Pd3Ni4 (Immm)

This crystal was built from Pd3Au4 (Immm) by replacing Au by Ni.

Structure relaxed by PBEsol in the program VASP. Also run on that structure: r2SCAN (VASP). Relaxed separately: the machine-learned potential MACE-MPA-0.

Computing times, on virtual CPUs of a shared AMD EPYC server
Method | k-points | One run
PBEsol (VASP) | 13×13×13 | 5.2 min on 12 CPUs
r2SCAN (VASP) | 13×13×13 | 16 min on 16 CPUs
MVS (VASP) | 13×13×13 | 11 min on 16 CPUs
MACE-MPA-0 | n/a | under 1 s on 1 CPU
One run is the wall time to compute the 7-atom cell from scratch, at fixed geometry with those k-points, plus any analysis of its bands, orbitals and charges, which differs between methods.

The density of states is a broadened average over interpolated bands, and can be 20% or more from the value at the Fermi level itself. The spins were started parallel, and another order may lie lower.

Property | PBEsol | MACE-MPA-0 | r2SCAN
Formation energy (eV/atom) | 0.039 | 0.040 | n/a
Spin moment per atom (μB) | 0.56 | n/a | 0.60
Volume per atom (Å³) | 12.31 | 12.95 | n/a
Bulk modulus (GPa) | n/a | 178 | n/a
Density of states at E_F (states/eV per atom) | 1.60 | n/a | 1.24

It has no band gap in PBEsol, and the states at the Fermi level are mainly Ni d and Pd d.

At 0 K, MACE-MPA-0 finds no imaginary vibration in a supercell of 56 atoms. In PBEsol it is unstable against its elements.

data_Pd3Ni4
_symmetry_space_group_name_H-M 'Immm'
_symmetry_Int_Tables_number 71
_cell_length_a 2.643
_cell_length_b 3.541
_cell_length_c 18.414
_cell_angle_alpha 90
_cell_angle_beta 90
_cell_angle_gamma 90
loop_
_atom_site_label
_atom_site_fract_x
_atom_site_fract_y
_atom_site_fract_z
Pd1 0 0 0
Pd2 0 0 0.1458
Ni1 0 0 0.2829
Ni2 0 0 0.4273